Relaxed structures: Fe2AlGe

In Fe2AlGe, one Ge atom in 8 (site 1 of 2) was replaced by Ga, As or Pb. All runs used one cell of 32 atoms, in which the atoms and the lattice relaxed.

Fe2AlGe (Pm-3m), relaxed in r2SCAN+rVV10:
{"group": "Pm-3m", "cell": {"a": 5.661}, "sites": [["Al", "1a", 0, 0, 0], ["Al", "3d", 0, 0, 0.5], ["Fe", "8g", 0.2551, 0.2551, 0.2551], ["Ge", "1b", 0.5, 0.5, 0.5], ["Ge", "3c", 0, 0.5, 0.5]]}

Ga substituting for Ge (site 1 of 2) in Fe2AlGe (Pm-3m), 1 in 8, spin-polarized, relaxed in r2SCAN (doubtful):
{"group": "Fm-3m", "cell": {"a": 11.421}, "sites": [["Al", "8c", 0.25, 0.25, 0.25], ["Al", "24d", 0, 0.25, 0.25], ["Fe", "32f", 0.1207, 0.1207, 0.1207], ["Fe", "32f", 0.125, 0.125, 0.375], ["Ga", "4b", 0, 0, 0.5], ["Ge", "4a", 0, 0, 0], ["Ge", "24e", 0, 0, 0.2562]]}

Ga substituting for Ge (site 1 of 2) in Fe2AlGe (Pm-3m), 1 in 8, spin-polarized, relaxed in PBEsol:
{"group": "Fm-3m", "cell": {"a": 11.34}, "sites": [["Al", "8c", 0.25, 0.25, 0.25], ["Al", "24d", 0, 0.25, 0.25], ["Fe", "32f", 0.1221, 0.1221, 0.1221], ["Fe", "32f", 0.1237, 0.1237, 0.3763], ["Ga", "4b", 0, 0, 0.5], ["Ge", "4a", 0, 0, 0], ["Ge", "24e", 0, 0, 0.2523]]}

Ga substituting for Ge (site 1 of 2) in Fe2AlGe (Pm-3m), 1 in 8, spin-polarized, relaxed in r2SCAN+rVV10 (doubtful):
{"group": "Fm-3m", "cell": {"a": 11.385}, "sites": [["Al", "8c", 0.25, 0.25, 0.25], ["Al", "24d", 0, 0.25, 0.25], ["Fe", "32f", 0.1208, 0.1208, 0.1208], ["Fe", "32f", 0.1249, 0.1249, 0.3751], ["Ga", "4b", 0, 0, 0.5], ["Ge", "4a", 0, 0, 0], ["Ge", "24e", 0, 0, 0.2559]]}

As substituting for Ge (site 1 of 2) in Fe2AlGe (Pm-3m), 1 in 8, relaxed in r2SCAN:
{"group": "Fm-3m", "cell": {"a": 11.352}, "sites": [["Al", "8c", 0.25, 0.25, 0.25], ["Al", "24d", 0, 0.25, 0.25], ["As", "4b", 0, 0, 0.5], ["Fe", "32f", 0.1211, 0.1211, 0.3789], ["Fe", "32f", 0.1227, 0.1227, 0.1227], ["Ge", "4a", 0, 0, 0], ["Ge", "24e", 0, 0, 0.2476]]}

As substituting for Ge (site 1 of 2) in Fe2AlGe (Pm-3m), 1 in 8, relaxed in PBEsol:
{"group": "Fm-3m", "cell": {"a": 11.341}, "sites": [["Al", "8c", 0.25, 0.25, 0.25], ["Al", "24d", 0, 0.25, 0.25], ["As", "4b", 0, 0, 0.5], ["Fe", "32f", 0.1211, 0.1211, 0.3789], ["Fe", "32f", 0.1227, 0.1227, 0.1227], ["Ge", "4a", 0, 0, 0], ["Ge", "24e", 0, 0, 0.2478]]}

As substituting for Ge (site 1 of 2) in Fe2AlGe (Pm-3m), 1 in 8, relaxed in r2SCAN+rVV10:
{"group": "Fm-3m", "cell": {"a": 11.325}, "sites": [["Al", "8c", 0.25, 0.25, 0.25], ["Al", "24d", 0, 0.25, 0.25], ["As", "4b", 0, 0, 0.5], ["Fe", "32f", 0.1212, 0.1212, 0.3788], ["Fe", "32f", 0.1227, 0.1227, 0.1227], ["Ge", "4a", 0, 0, 0], ["Ge", "24e", 0, 0, 0.2477]]}

Pb substituting for Ge (site 1 of 2) in Fe2AlGe (Pm-3m), 1 in 8, spin-polarized, relaxed in r2SCAN (doubtful):
{"group": "Fm-3m", "cell": {"a": 11.534}, "sites": [["Al", "8c", 0.25, 0.25, 0.25], ["Al", "24d", 0, 0.25, 0.25], ["Fe", "32f", 0.1212, 0.1212, 0.1212], ["Fe", "32f", 0.1276, 0.1276, 0.3724], ["Ge", "4a", 0, 0, 0], ["Ge", "24e", 0, 0, 0.2489], ["Pb", "4b", 0, 0, 0.5]]}

Pb substituting for Ge (site 1 of 2) in Fe2AlGe (Pm-3m), 1 in 8, spin-polarized, relaxed in PBEsol:
{"group": "Fm-3m", "cell": {"a": 11.439}, "sites": [["Al", "8c", 0.25, 0.25, 0.25], ["Al", "24d", 0, 0.25, 0.25], ["Fe", "32f", 0.1222, 0.1222, 0.1222], ["Fe", "32f", 0.1267, 0.1267, 0.3733], ["Ge", "4a", 0, 0, 0], ["Ge", "24e", 0, 0, 0.2468], ["Pb", "4b", 0, 0, 0.5]]}

Pb substituting for Ge (site 1 of 2) in Fe2AlGe (Pm-3m), 1 in 8, spin-polarized, relaxed in r2SCAN+rVV10 (doubtful):
{"group": "Fm-3m", "cell": {"a": 11.737}, "sites": [["Al", "8c", 0.25, 0.25, 0.25], ["Al", "24d", 0, 0.25, 0.25], ["Fe", "32f", 0.1209, 0.1209, 0.1209], ["Fe", "32f", 0.127, 0.127, 0.373], ["Ge", "4a", 0, 0, 0], ["Ge", "24e", 0, 0, 0.2497], ["Pb", "4b", 0, 0, 0.5]]}
